Relaxed structures: ScVAlC

A uniaxial stress strained ScVAlC along [11-20]. Positive strain is tensile. Indices refer to the conventional cell of the ordered crystal (P-6m2). The atoms and the rest of the lattice relaxed, so that the only stress is the imposed one.

ScVAlC (P-6m2), -1% uniaxial strain along [11-20], relaxed in PBEsol (VASP):
{"group": "Amm2", "cell": {"a": 13.982, "b": 3.003, "c": 5.268}, "sites": [["Al", "2a", 0, 0, 0.336], ["Al", "2b", 0.5, 0, 0.6621], ["C", "4c", 0.2244, 0, 0.0005], ["Sc", "4c", 0.3214, 0, 0.3331], ["V", "4c", 0.1513, 0, 0.6674]]}

ScVAlC (P-6m2), -2% uniaxial strain along [11-20], relaxed in PBEsol (VASP):
{"group": "Amm2", "cell": {"a": 14.01, "b": 2.973, "c": 5.28}, "sites": [["Al", "2a", 0, 0, 0.3384], ["Al", "2b", 0.5, 0, 0.6582], ["C", "4c", 0.2244, 0, 0.001], ["Sc", "4c", 0.3215, 0, 0.3328], ["V", "4c", 0.1512, 0, 0.668]]}

ScVAlC (P-6m2), -3% uniaxial strain along [11-20], relaxed in PBEsol (VASP):
{"group": "Amm2", "cell": {"a": 14.044, "b": 2.942, "c": 5.289}, "sites": [["Al", "2a", 0, 0, 0.3408], ["Al", "2b", 0.5, 0, 0.6546], ["C", "4c", 0.2244, 0, 0.0013], ["Sc", "4c", 0.3215, 0, 0.3324], ["V", "4c", 0.151, 0, 0.6686]]}

ScVAlC (P-6m2), -3% uniaxial strain along [11-20], other dimensions held, relaxed in PBEsol (VASP):
{"group": "Amm2", "cell": {"a": 13.957, "b": 2.942, "c": 5.254}, "sites": [["Al", "2a", 0, 0, 0.3398], ["Al", "2b", 0.5, 0, 0.6561], ["C", "4c", 0.2246, 0, 0.0011], ["Sc", "4c", 0.3222, 0, 0.3326], ["V", "4c", 0.1508, 0, 0.6684]]}
